Relaxed structures: Ge2N2O

Biaxial strain was applied to Ge2N2O in the (001) plane. Positive strain is tensile. The atoms and the rest of the lattice relaxed, so that the only stress is the imposed one.

Ge2N2O (Cmc21), -0.5% biaxial strain in the (001) plane, relaxed in PBEsol (Quantum ESPRESSO):
{"group": "Cmc2_1", "cell": {"a": 9.299, "b": 5.756, "c": 5.133}, "sites": [["Ge", "8b", 0.1744, 0.1556, 0.3829], ["N", "8b", 0.2056, 0.1293, 0.7331], ["O", "4a", 0, 0.2494, 0.2961]]}

Ge2N2O (Cmc21), +0.5% biaxial strain in the (001) plane, relaxed in PBEsol (Quantum ESPRESSO):
{"group": "Cmc2_1", "cell": {"a": 9.392, "b": 5.814, "c": 5.124}, "sites": [["Ge", "8b", 0.1749, 0.154, 0.6174], ["N", "8b", 0.2091, 0.128, 0.2676], ["O", "4a", 0, 0.2394, 0.7021]]}

Ge2N2O (Cmc21), +1% biaxial strain in the (001) plane, relaxed in PBEsol (Quantum ESPRESSO):
{"group": "Cmc2_1", "cell": {"a": 9.439, "b": 5.843, "c": 5.118}, "sites": [["Ge", "8b", 0.1751, 0.1533, 0.6176], ["N", "8b", 0.2109, 0.1272, 0.2679], ["O", "4a", 0, 0.2343, 0.701]]}

Ge2N2O (Cmc21), +1% biaxial strain in the (001) plane, other dimensions held, relaxed in PBEsol (Quantum ESPRESSO):
{"group": "Cmc2_1", "cell": {"a": 9.439, "b": 5.843, "c": 5.129}, "sites": [["Ge", "8b", 0.1753, 0.1531, 0.6175], ["N", "8b", 0.2112, 0.1271, 0.2684], ["O", "4a", 0, 0.2338, 0.7001]]}
